Relaxed structures: Bi2Si3O9

Biaxial strain was applied to Bi2Si3O9 in the (10-10) plane. Positive strain is tensile. The atoms and the rest of the lattice relaxed, so that the only stress is the imposed one.

Bi2Si3O9 (P63/m), relaxed in r2SCAN (VASP):
{"group": "P6_3/m", "cell": {"a": 6.835, "c": 9.519}, "sites": [["Bi", "4f", "1/3", "2/3", 0.0265], ["O", "6h", 0.056, 0.8096, 0.25], ["O", "12i", 0.0777, 0.662, 0.6085], ["Si", "6h", 0.0649, 0.7852, 0.75]]}

Bi2Si3O9 (P63/m), -1.5% biaxial strain in the (10-10) plane, relaxed in r2SCAN (VASP):
{"group": "P2_1/m", "cell": {"a": 6.733, "b": 9.373, "c": 6.844, "beta": 119.45}, "sites": [["Bi", "4f", 0.333, 0.0318, 0.6671], ["O", "2e", 0.0538, 0.25, 0.2454], ["O", "2e", 0.1895, 0.25, 0.9425], ["O", "2e", 0.2516, 0.75, 0.1906], ["O", "4f", 0.0787, 0.6067, 0.4153], ["O", "4f", 0.3407, 0.6063, 0.9218], ["O", "4f", 0.4147, 0.1068, 0.3364], ["Si", "2e", 0.0674, 0.75, 0.2803], ["Si", "2e", 0.2176, 0.75, 0.9348], ["Si", "2e", 0.2794, 0.25, 0.2121]]}

Bi2Si3O9 (P63/m), -1.5% biaxial strain in the (10-10) plane, relaxed in PBEsol (VASP):
{"group": "P2_1/m", "cell": {"a": 6.697, "b": 9.454, "c": 6.81, "beta": 119.44}, "sites": [["Bi", "4f", 0.3333, 0.0324, 0.6673], ["O", "2e", 0.0525, 0.25, 0.2481], ["O", "2e", 0.1929, 0.25, 0.9432], ["O", "2e", 0.2551, 0.75, 0.1948], ["O", "4f", 0.0746, 0.6066, 0.4164], ["O", "4f", 0.3462, 0.6063, 0.9263], ["O", "4f", 0.4154, 0.1068, 0.3416], ["Si", "2e", 0.0664, 0.75, 0.2821], ["Si", "2e", 0.2209, 0.75, 0.9365], ["Si", "2e", 0.2807, 0.25, 0.215]]}

Bi2Si3O9 (P63/m), -0.75% biaxial strain in the (10-10) plane, relaxed in r2SCAN (VASP):
{"group": "P2_1/m", "cell": {"a": 6.784, "b": 9.445, "c": 6.84, "beta": 119.73}, "sites": [["Bi", "4f", 0.3338, 0.5292, 0.6669], ["O", "2e", 0.0584, 0.75, 0.8094], ["O", "2e", 0.191, 0.75, 0.2458], ["O", "2e", 0.2468, 0.25, 0.0568], ["O", "4f", 0.078, 0.1076, 0.6629], ["O", "4f", 0.3374, 0.1076, 0.4155], ["O", "4f", 0.4172, 0.6074, 0.0779], ["Si", "2e", 0.0661, 0.25, 0.7866], ["Si", "2e", 0.2139, 0.25, 0.2801], ["Si", "2e", 0.2812, 0.75, 0.0649]]}

Bi2Si3O9 (P63/m), -0.75% biaxial strain in the (10-10) plane, relaxed in PBEsol (VASP):
{"group": "P2_1/m", "cell": {"a": 6.748, "b": 9.526, "c": 6.804, "beta": 119.73}, "sites": [["Bi", "4f", 0.3333, 0.0297, 0.667], ["O", "2e", 0.0535, 0.25, 0.2485], ["O", "2e", 0.1937, 0.25, 0.9443], ["O", "2e", 0.2522, 0.75, 0.1948], ["O", "4f", 0.0736, 0.6076, 0.4165], ["O", "4f", 0.3451, 0.6074, 0.9269], ["O", "4f", 0.4159, 0.1077, 0.3427], ["Si", "2e", 0.0647, 0.75, 0.2817], ["Si", "2e", 0.2196, 0.75, 0.9369], ["Si", "2e", 0.2809, 0.25, 0.2165]]}

Bi2Si3O9 (P63/m), +0.75% biaxial strain in the (10-10) plane, relaxed in r2SCAN (VASP):
{"group": "P2_1/m", "cell": {"a": 6.834, "b": 9.587, "c": 6.834, "beta": 119.49}, "sites": [["Bi", "4f", 0.3335, 0.0238, 0.6671], ["O", "2e", 0.0571, 0.25, 0.81], ["O", "2e", 0.1907, 0.25, 0.2457], ["O", "2e", 0.2438, 0.75, 0.0538], ["O", "4f", 0.0773, 0.6094, 0.6618], ["O", "4f", 0.3364, 0.6096, 0.4141], ["O", "4f", 0.4161, 0.1093, 0.0773], ["Si", "2e", 0.0637, 0.75, 0.7846], ["Si", "2e", 0.2133, 0.75, 0.2783], ["Si", "2e", 0.2798, 0.25, 0.0636]]}

Bi2Si3O9 (P63/m), +0.75% biaxial strain in the (10-10) plane, relaxed in PBEsol (VASP):
{"group": "P2_1/m", "cell": {"a": 6.796, "b": 9.67, "c": 6.796, "beta": 119.47}, "sites": [["Bi", "4f", 0.3329, 0.0241, 0.6667], ["O", "2e", 0.0519, 0.25, 0.2461], ["O", "2e", 0.1942, 0.25, 0.9443], ["O", "2e", 0.2487, 0.75, 0.1954], ["O", "4f", 0.072, 0.6093, 0.4171], ["O", "4f", 0.3446, 0.6094, 0.9282], ["O", "4f", 0.4148, 0.1096, 0.3425], ["Si", "2e", 0.0614, 0.75, 0.2813], ["Si", "2e", 0.2192, 0.75, 0.9388], ["Si", "2e", 0.2795, 0.25, 0.2167]]}

Bi2Si3O9 (P63/m), +1.5% biaxial strain in the (10-10) plane, relaxed in r2SCAN (VASP):
{"group": "P2_1/m", "cell": {"a": 6.834, "b": 9.659, "c": 6.834, "beta": 118.99}, "sites": [["Bi", "4f", 0.3323, 0.021, 0.6664], ["O", "2e", 0.0519, 0.25, 0.2412], ["O", "2e", 0.1896, 0.25, 0.9416], ["O", "2e", 0.245, 0.75, 0.191], ["O", "4f", 0.0768, 0.6102, 0.4166], ["O", "4f", 0.3382, 0.6103, 0.923], ["O", "4f", 0.4127, 0.1107, 0.3347], ["Si", "2e", 0.0622, 0.75, 0.28], ["Si", "2e", 0.2159, 0.75, 0.9376], ["Si", "2e", 0.277, 0.25, 0.2117]]}

Bi2Si3O9 (P63/m), +1.5% biaxial strain in the (10-10) plane, relaxed in PBEsol (VASP):
{"group": "P2_1/m", "cell": {"a": 6.793, "b": 9.742, "c": 6.794, "beta": 118.95}, "sites": [["Bi", "4f", 0.3324, 0.0211, 0.6666], ["O", "2e", 0.0494, 0.25, 0.2431], ["O", "2e", 0.1939, 0.25, 0.9431], ["O", "2e", 0.2481, 0.75, 0.1961], ["O", "4f", 0.0712, 0.6102, 0.4176], ["O", "4f", 0.3451, 0.6103, 0.929], ["O", "4f", 0.4131, 0.1107, 0.3411], ["Si", "2e", 0.0598, 0.75, 0.2815], ["Si", "2e", 0.2201, 0.75, 0.9405], ["Si", "2e", 0.278, 0.25, 0.2152]]}

Bi2Si3O9 (P63/m), +1.5% biaxial strain in the (10-10) plane, other dimensions held, relaxed in r2SCAN (VASP):
{"group": "P2_1/m", "cell": {"a": 6.861, "b": 9.659, "c": 6.861, "beta": 119.26}, "sites": [["Bi", "4f", 0.3335, 0.0201, 0.6674], ["O", "2e", 0.0576, 0.25, 0.8109], ["O", "2e", 0.1901, 0.25, 0.2443], ["O", "2e", 0.2415, 0.75, 0.0528], ["O", "4f", 0.0776, 0.6104, 0.6627], ["O", "4f", 0.3347, 0.6107, 0.4131], ["O", "4f", 0.416, 0.1104, 0.0774], ["Si", "2e", 0.0628, 0.75, 0.7849], ["Si", "2e", 0.2119, 0.75, 0.277], ["Si", "2e", 0.2792, 0.25, 0.0627]]}

Bi2Si3O9 (P63/m), +1.5% biaxial strain in the (10-10) plane, other dimensions held, relaxed in PBEsol (VASP):
{"group": "P2_1/m", "cell": {"a": 6.825, "b": 9.742, "c": 6.825, "beta": 119.26}, "sites": [["Bi", "4f", 0.3327, 0.02, 0.6666], ["O", "2e", 0.0504, 0.25, 0.2436], ["O", "2e", 0.1935, 0.25, 0.9444], ["O", "2e", 0.247, 0.75, 0.1949], ["O", "4f", 0.0716, 0.6104, 0.4167], ["O", "4f", 0.344, 0.6105, 0.9285], ["O", "4f", 0.4135, 0.1107, 0.3412], ["Si", "2e", 0.0599, 0.75, 0.2803], ["Si", "2e", 0.2192, 0.75, 0.9403], ["Si", "2e", 0.2779, 0.25, 0.2158]]}
